Crystal record: SrMg6AlIn (P4mm)

This crystal was derived from SrMg6Al2 (P4/mmm) by replacing 50% of the Al by In in an ordered pattern.

Method
Structure relaxed by r2SCAN in the program VASP. Relaxed separately: the hybrid HSE06 (VASP), the machine-learned potential MACE-MPA-0 and MS-B86bl (VASP).

Computing times, on virtual CPUs of a shared Intel Xeon server
Method | k-points | One run
r2SCAN (VASP) | 7×7×3 | 1.9 min on 1 CPU
r2SCAN+SOC (VASP) | 7×7×3 | 9.2 min on 2 CPUs
MS-B86bl (VASP) | 7×7×3 | 3 min on 1 CPU
HSE12 (VASP) | 8×8×4 | 4.5 min on 16 CPUs
HSE06 (VASP) | 8×8×4 | 7.7 min on 16 CPUs
MACE-MPA-0 | n/a | under 1 s on 1 CPU
One run is the wall time to compute the 9-atom cell from scratch, at fixed geometry with those k-points, plus any analysis of its bands, orbitals and charges, which differs between methods. HSE12 (VASP) takes its exact exchange from every second k-point along each axis. HSE06 (VASP) takes its exact exchange from every second k-point along each axis.

HSE06 tends to make a metal's bands too wide and its moments too large, so a GGA is often nearer to measurement. MS-B86bl is a meta-GGA “made simple”, meant for molecules on metals. The density of states is a broadened average over interpolated bands, and can be 20% or more from the value at the Fermi level itself.

Structure
data_SrMg6AlIn
_symmetry_space_group_name_H-M 'P4mm'
_symmetry_Int_Tables_number 99
_cell_length_a 4.642
_cell_length_b 4.642
_cell_length_c 10.41
_cell_angle_alpha 90
_cell_angle_beta 90
_cell_angle_gamma 90
loop_
_atom_site_label
_atom_site_fract_x
_atom_site_fract_y
_atom_site_fract_z
Mg1 0 0 0.5015
Mg2 0.5 0.5 0.504
Mg3 0 0.5 0.2945
Mg4 0 0.5 0.7105
In1 0.5 0.5 0.1253
Al1 0.5 0.5 0.865
Sr1 0 0 0.9942

Stability
At 0 K, PBEsol in the program VASP finds no imaginary vibration at the zone centre.

Properties
Formation energy (eV/atom): r2SCAN gives −0.140, HSE06 gives −0.129, MACE-MPA-0 gives −0.099, MS-B86bl gives −0.115
Volume per atom (Å³): r2SCAN gives 24.93, HSE06 gives 25.16, MACE-MPA-0 gives 25.12, MS-B86bl gives 25.82
Bulk modulus (GPa): r2SCAN gives 40, MACE-MPA-0 gives 36
Density of states within 0.4 eV of E_F (states/eV per atom): r2SCAN gives 0.38, HSE06 gives 0.32, MS-B86bl gives 0.41
Shear modulus (GPa): r2SCAN gives 22, MACE-MPA-0 gives 16
Debye temperature from elasticity (K): r2SCAN gives 321, MACE-MPA-0 gives 276

It has no band gap in r2SCAN. It has none in HSE12 or HSE06 either.